HfZnPd6 (P4/mmm)

This crystal was built from TiPd3 (Pm-3m) by making a 2 + 2 superlattice of Ti and Hf (001) planes, then replacing Ti by Zn.

The geometry is from r2SCAN (500 eV cutoff) under symmetry constraints. Single-point runs followed with the hybrid HSE06. Values from PBEsol and the machine-learned potential PET-OMat-S follow a separate relaxation.

Computing times, on virtual CPUs of a shared AMD EPYC server
Method | k-points | One run
r2SCAN | 8×8×2 | 2.4 min on 1 CPU
PBEsol | 8×8×2 | 97 s on 1 CPU
r2SCAN (second run) | 8×8×2 | 83 s on 4 CPUs
HSE06 | 8×8×2 | 92 s on 12 CPUs
HSE03 | 8×8×2 | 86 s on 12 CPUs
PET-OMat-S | n/a | under 1 s on 1 CPU
PBEsol+DMFT (w2dynamics) | 10×10×2 | not given
One run is the wall time to compute the 16-atom cell from scratch, at fixed geometry with those k-points, plus any analysis of its bands, orbitals and charges, which differs between methods. DMFT's k-points and times are for primitive cells, which can have fewer atoms, and one run covers its bands and all the iterations of its loop.

HSE06 tends to make a metal's bands too wide and its moments too large, so a GGA is often nearer to measurement. The density of states is a broadened average over interpolated bands, and can be 20% or more from the value at the Fermi level itself. A review of the runs doubts the density of states, as the average over energy may be far from the value at the Fermi level itself, and can even change the other way.

Property | r2SCAN | HSE06 | PBEsol | PET-OMat-S
Formation energy (eV/atom) | −0.617 | n/a | −0.611 | −0.617
Volume per atom (Å³) | 15.20 | n/a | 14.89 | 15.59
Bulk modulus (GPa) | n/a | n/a | n/a | 156
Density of states within 0.4 eV of E_F (states/eV per atom) | 0.60 | 0.44 | 0.65 | n/a

It has no band gap in r2SCAN, and the states at the Fermi level are mainly Pd d. It has none in HSE06 or HSE03 either. Dynamical mean-field theory (PBEsol+DMFT in w2dynamics; U = 5.1 eV and J = 0.7 eV on Pd d) describes the paramagnet at 600 K. Such results depend on U and J. The paramagnet is a Fermi liquid. It has a mass enhancement of 1.0 and no large unscreened d moment.

At 0 K, PET-OMat-S finds no imaginary vibration in a supercell of 64 atoms.

data_HfZnPd6
_symmetry_space_group_name_H-M 'P4/mmm'
_symmetry_Int_Tables_number 123
_cell_length_a 3.951
_cell_length_b 3.951
_cell_length_c 15.579
_cell_angle_alpha 90
_cell_angle_beta 90
_cell_angle_gamma 90
loop_
_atom_site_label
_atom_site_fract_x
_atom_site_fract_y
_atom_site_fract_z
Hf1 0 0 0.1319
Zn1 0 0 0.3821
Pd1 0 0.5 0
Pd2 0 0.5 0.255
Pd3 0 0.5 0.5
Pd4 0.5 0.5 0.127
Pd5 0.5 0.5 0.377